Relaxed structures: TlGaO2

In TlGaO2, every Tl atom was replaced by K, In or Cs. Each began in the structure of TlGaO2, and the atoms and the lattice relaxed within its symmetry.

CsGaO2 (P4/mmm), held on the lattice of TlGaO2, relaxed in rev-vdW-DF2 (VASP):
{"group": "P4/mmm", "cell": {"a": 3.772, "c": 5.129}, "sites": [["Cs", "1c", 0.5, 0.5, 0], ["Ga", "1b", 0, 0, 0.5], ["O", "2e", 0, 0.5, 0.5]]}
